Relaxed structures: Ba2CuZn7

The amount of Ga in Ba2CuZn7 was varied, by putting it in place of one Zn atom (site 2 of 5) in cells of 20 and 10 atoms. In each cell the atoms and the lattice relaxed.

Ba2CuZn7 (P-4m2), relaxed in PBEsol (our DFT code) (doubtful: it relaxed to a cell whose proportions differ from the given one's by over 8%):
{"group": "P-4m2", "cell": {"a": 4.512, "c": 10.134}, "sites": [["Ba", "2g", 0, 0.5, 0.2448], ["Cu", "1a", 0, 0, 0], ["Zn", "1b", 0.5, 0.5, 0], ["Zn", "1c", 0.5, 0.5, 0.5], ["Zn", "1d", 0, 0, 0.5], ["Zn", "2g", 0, 0.5, 0.624], ["Zn", "2g", 0, 0.5, 0.8846]]}

Ba2CuZn7 (P-4m2), relaxed in vdW-DF3-opt2 (Quantum ESPRESSO) (doubtful: it relaxed to a cell whose proportions differ from the given one's by over 8%):
{"group": "P-4m2", "cell": {"a": 4.539, "c": 10.213}, "sites": [["Ba", "2g", 0, 0.5, 0.2451], ["Cu", "1a", 0, 0, 0], ["Zn", "1b", 0.5, 0.5, 0], ["Zn", "1c", 0.5, 0.5, 0.5], ["Zn", "1d", 0, 0, 0.5], ["Zn", "2g", 0, 0.5, 0.6243], ["Zn", "2g", 0, 0.5, 0.8838]]}

Ba2CuZn7 (P-4m2), relaxed in r2SCAN+SOC (our DFT code) (doubtful: the k-mesh, or the interpolation on it, may be too coarse):
{"group": "P-4m2", "cell": {"a": 4.464, "c": 10.894}, "sites": [["Ba", "2g", 0, 0.5, 0.2458], ["Cu", "1a", 0, 0, 0], ["Zn", "1b", 0.5, 0.5, 0], ["Zn", "1c", 0.5, 0.5, 0.5], ["Zn", "1d", 0, 0, 0.5], ["Zn", "2g", 0, 0.5, 0.6172], ["Zn", "2g", 0, 0.5, 0.8919]]}

Ba2CuZn7 (P-4m2), relaxed in LDA (SIESTA):
{"group": "P-4m2", "cell": {"a": 4.35, "c": 10.277}, "sites": [["Ba", "2g", 0, 0.5, 0.2469], ["Cu", "1a", 0, 0, 0], ["Zn", "1b", 0.5, 0.5, 0], ["Zn", "1c", 0.5, 0.5, 0.5], ["Zn", "1d", 0, 0, 0.5], ["Zn", "2g", 0, 0.5, 0.6256], ["Zn", "2g", 0, 0.5, 0.8829]]}

Ga substituting for Zn (site 2 of 5) in Ba2CuZn7 (P-4m2), 7.14% Ga, relaxed in r2SCAN (our DFT code) (doubtful: the k-mesh, or the interpolation on it, may be too coarse):
{"group": "I-42m", "cell": {"a": 6.367, "c": 21.281}, "sites": [["Ba", "8i", 0.2497, 0.2497, 0.6275], ["Cu", "4d", 0, 0.5, 0.25], ["Ga", "2a", 0, 0, 0], ["Zn", "2b", 0, 0, 0.5], ["Zn", "4c", 0, 0.5, 0], ["Zn", "4e", 0, 0, 0.2497], ["Zn", "8i", 0.2486, 0.2486, 0.9369], ["Zn", "8i", 0.2497, 0.2497, 0.3033]]}

Ga substituting for Zn (site 2 of 5) in Ba2CuZn7 (P-4m2), 7.14% Ga, relaxed in PBEsol (our DFT code):
{"group": "I-42m", "cell": {"a": 6.364, "c": 20.427}, "sites": [["Ba", "8i", 0.2495, 0.2495, 0.6275], ["Cu", "4d", 0, 0.5, 0.25], ["Ga", "2a", 0, 0, 0], ["Zn", "2b", 0, 0, 0.5], ["Zn", "4c", 0, 0.5, 0], ["Zn", "4e", 0, 0, 0.2496], ["Zn", "8i", 0.248, 0.248, 0.9356], ["Zn", "8i", 0.2498, 0.2498, 0.3057]]}

Ga substituting for Zn (site 2 of 5) in Ba2CuZn7 (P-4m2), 7.14% Ga, relaxed in vdW-DF3-opt2 (Quantum ESPRESSO):
{"group": "I-42m", "cell": {"a": 6.414, "c": 20.515}, "sites": [["Ba", "8i", 0.2494, 0.2494, 0.6276], ["Cu", "4d", 0, 0.5, 0.25], ["Ga", "2a", 0, 0, 0], ["Zn", "2b", 0, 0, 0.5], ["Zn", "4c", 0, 0.5, 0], ["Zn", "4e", 0, 0, 0.2495], ["Zn", "8i", 0.2482, 0.2482, 0.9354], ["Zn", "8i", 0.2498, 0.2498, 0.3058]]}

Ga substituting for Zn (site 2 of 5) in Ba2CuZn7 (P-4m2), 7.14% Ga, relaxed in r2SCAN+SOC (our DFT code) (doubtful: the k-mesh, or the interpolation on it, may be too coarse):
{"group": "I-42m", "cell": {"a": 6.368, "c": 21.267}, "sites": [["Ba", "8i", 0.2497, 0.2497, 0.6275], ["Cu", "4d", 0, 0.5, 0.25], ["Ga", "2a", 0, 0, 0], ["Zn", "2b", 0, 0, 0.5], ["Zn", "4c", 0, 0.5, 0], ["Zn", "4e", 0, 0, 0.2498], ["Zn", "8i", 0.2486, 0.2486, 0.9369], ["Zn", "8i", 0.2497, 0.2497, 0.3033]]}

Ga substituting for Zn (site 2 of 5) in Ba2CuZn7 (P-4m2), 7.14% Ga, relaxed in HSE12s (our DFT code):
{"group": "I-42m", "cell": {"a": 6.649, "c": 20.614}, "sites": [["Ba", "8i", 0.25, 0.25, 0.1271], ["Cu", "4d", 0, 0.5, 0.25], ["Ga", "2a", 0, 0, 0], ["Zn", "2b", 0, 0, 0.5], ["Zn", "4c", 0, 0.5, 0], ["Zn", "4e", 0, 0, 0.2495], ["Zn", "8i", 0.2441, 0.2441, 0.9358], ["Zn", "8i", 0.2495, 0.2495, 0.3048]]}

Ga substituting for Zn (site 2 of 5) in Ba2CuZn7 (P-4m2), 7.14% Ga, relaxed in HSE06 (our DFT code):
{"group": "I-42m", "cell": {"a": 6.609, "c": 20.564}, "sites": [["Ba", "8i", 0.2499, 0.2499, 0.6272], ["Cu", "4d", 0, 0.5, 0.25], ["Ga", "2a", 0, 0, 0], ["Zn", "2b", 0, 0, 0.5], ["Zn", "4c", 0, 0.5, 0], ["Zn", "4e", 0, 0, 0.2494], ["Zn", "8i", 0.2444, 0.2444, 0.9359], ["Zn", "8i", 0.2496, 0.2496, 0.3046]]}

Ga substituting for Zn (site 2 of 5) in Ba2CuZn7 (P-4m2), 7.14% Ga, relaxed in LDA (SIESTA):
{"group": "I-42m", "cell": {"a": 6.192, "c": 20.38}, "sites": [["Ba", "8i", 0.2498, 0.2498, 0.6269], ["Cu", "4d", 0, 0.5, 0.25], ["Ga", "2a", 0, 0, 0], ["Zn", "2b", 0, 0, 0.5], ["Zn", "4c", 0, 0.5, 0], ["Zn", "4e", 0, 0, 0.2496], ["Zn", "8i", 0.2494, 0.2494, 0.4355], ["Zn", "8i", 0.2497, 0.2497, 0.3071]]}

Ga substituting for Zn (site 2 of 5) in Ba2CuZn7 (P-4m2), 14.3% Ga, relaxed in r2SCAN (our DFT code) (doubtful):
10
Lattice="4.4439 0 0 0 4.4439 0 0 0 10.9359" pbc="T T T"
Cu 0 0 0
Zn 2.222 2.222 0
Zn 2.222 0 1.194
Ba 0 2.222 2.682
Zn 2.222 0 4.079
Zn 0 0 5.468
Ga 2.222 2.222 5.468
Zn 0 2.222 6.857
Ba 2.222 0 8.254
Zn 0 2.222 9.742

Ga substituting for Zn (site 2 of 5) in Ba2CuZn7 (P-4m2), 14.3% Ga, relaxed in PBEsol (our DFT code):
10
Lattice="4.4302 0 0 0 4.4302 0 0 0 10.5436" pbc="T T T"
Cu 0 0 0
Zn 2.215 2.215 0
Zn 2.215 0 1.21
Ba 0 2.215 2.584
Zn 2.215 0 3.892
Zn 0 0 5.272
Ga 2.215 2.215 5.272
Zn 0 2.215 6.651
Ba 2.215 0 7.96
Zn 0 2.215 9.333

Ga substituting for Zn (site 2 of 5) in Ba2CuZn7 (P-4m2), 14.3% Ga, relaxed in vdW-DF3-opt2 (Quantum ESPRESSO):
10
Lattice="4.5059 0 0 0 4.5059 0 0 0 10.4079" pbc="T T T"
Cu 0 0 0
Zn 2.253 2.253 0
Zn 2.253 0 1.192
Ba 0 2.253 2.555
Zn 2.253 0 3.845
Zn 0 0 5.204
Ga 2.253 2.253 5.204
Zn 0 2.253 6.563
Ba 2.253 0 7.853
Zn 0 2.253 9.216

Ga substituting for Zn (site 2 of 5) in Ba2CuZn7 (P-4m2), 14.3% Ga, relaxed in r2SCAN+SOC (our DFT code) (doubtful: the k-mesh, or the interpolation on it, may be too coarse):
10
Lattice="4.4438 0 0 0 4.4438 0 0 0 10.9285" pbc="T T T"
Cu 0 0 0
Zn 2.222 2.222 0
Zn 2.222 0 1.194
Ba 0 2.222 2.681
Zn 2.222 0 4.076
Zn 0 0 5.464
Ga 2.222 2.222 5.464
Zn 0 2.222 6.853
Ba 2.222 0 8.248
Zn 0 2.222 9.734

Ga substituting for Zn (site 2 of 5) in Ba2CuZn7 (P-4m2), 14.3% Ga, relaxed in HSE12s (our DFT code):
10
Lattice="4.6391 0 0 0 4.6391 0 0 0 10.5869" pbc="T T T"
Cu 0 0 0
Zn 2.32 2.32 0
Zn 2.32 0 1.197
Ba 0 2.32 2.632
Zn 2.32 0 3.924
Zn 0 0 5.293
Ga 2.32 2.32 5.293
Zn 0 2.32 6.663
Ba 2.32 0 7.954
Zn 0 2.32 9.39

Ga substituting for Zn (site 2 of 5) in Ba2CuZn7 (P-4m2), 14.3% Ga, relaxed in HSE06 (our DFT code):
10
Lattice="4.5194 0 0 0 4.5194 0 0 0 10.9964" pbc="T T T"
Cu 0 0 0
Zn 2.26 2.26 0
Zn 2.26 0 1.235
Ba 0 2.26 2.704
Zn 2.26 0 4.067
Zn 0 0 5.498
Ga 2.26 2.26 5.498
Zn 0 2.26 6.93
Ba 2.26 0 8.292
Zn 0 2.26 9.761

Ga substituting for Zn (site 2 of 5) in Ba2CuZn7 (P-4m2), 14.3% Ga, relaxed in LDA (SIESTA):
10
Lattice="4.3603 0 0 0 4.3603 0 0 0 10.3143" pbc="T T T"
Cu 0 0 0
Zn 2.18 2.18 0
Zn 2.18 0 1.19
Ba 0 2.18 2.53
Zn 2.18 0 3.8
Zn 0 0 5.157
Ga 2.18 2.18 5.157
Zn 0 2.18 6.514
Ba 2.18 0 7.784
Zn 0 2.18 9.124
